Crystal record: TiPtAu2 (P4/mmm)

TiPtAu2 was derived from TiPtNi2 (P4/mmm) by replacing Ni by Au.

Method
Our DFT code relaxed the cell in r2SCAN, with our DFT code's soft PAW datasets, plane waves to 500 eV, Gaussian smearing of 0.1 eV. A copy was also relaxed with the hybrid HSE06 (our DFT code).

Computing times, on virtual CPUs of a shared AMD EPYC server
Method | k-points | One run
r2SCAN (our DFT code) | 10×10×10 | 86 s on 1 CPU
r2SCAN+SOC (VASP) | 10×10×10 | not given
LAK (VASP) | 10×10×10 | not given
HSE06 (our DFT code) | 8×8×8 | 58 s on 6 CPUs
One run is the wall time to compute the 4-atom cell from scratch, at fixed geometry with those k-points, plus any analysis of its bands, orbitals and charges, which differs between methods.

r2SCAN tends to overstate a metal's moments. The plasma energy is the unscreened one, from the bands' slopes on the Fermi surface, which was sampled on a fine grid of its own, and not on the k-mesh. It is not the plasmon's energy, which is shifted by transitions between bands. Among metals that have been measured, Drude fits to optical data mostly come within 10% of such values for simple and noble metals. They are up to about 40% lower for transition metals and their compounds, and lower still for strongly correlated ones. The mean over directions is a root mean square. Spin-orbit coupling can matter with Au and Pt: in tests on metals with 5d elements, it lowered the plasma energy by 5% typically and 17% at most. HSE06 tends to make a metal's bands too wide and its moments too large, so a GGA is often nearer to measurement. Bulk TiPtAu2 was computed with parallel spins. At its relaxed geometry under PBEsol, the lower of two antiparallel starts ends within 15 meV per magnetic atom, so the true order is left open. That test may not hold for r2SCAN, which finds much larger moments.

Properties
Method | Formation energy (eV/atom) | Spin moment per atom (μB) | Volume per atom (Å³) | Drude plasma energy (mean over directions), in eV
r2SCAN | −0.326 | 0.40 | 16.50 | 4.21
HSE06 | −0.397 | 0.45 | 16.73 | n/a

It has no band gap in r2SCAN. It has none in HSE06 either. In Quantum ESPRESSO, PBEsol converged to another spin state. All-electron LDA in the program Elk has no result, as it failed a test of convergence.

Stability
At 0 K, PBEsol in our DFT code finds no imaginary vibration at the zone centre.

Structure
data_TiPtAu2
_symmetry_space_group_name_H-M 'P4/mmm'
_symmetry_Int_Tables_number 123
_cell_length_a 4.076
_cell_length_b 4.076
_cell_length_c 3.973
_cell_angle_alpha 90
_cell_angle_beta 90
_cell_angle_gamma 90
loop_
_atom_site_label
_atom_site_fract_x
_atom_site_fract_y
_atom_site_fract_z
Ti1 0 0 0
Au1 0 0.5 0.5
Pt1 0.5 0.5 0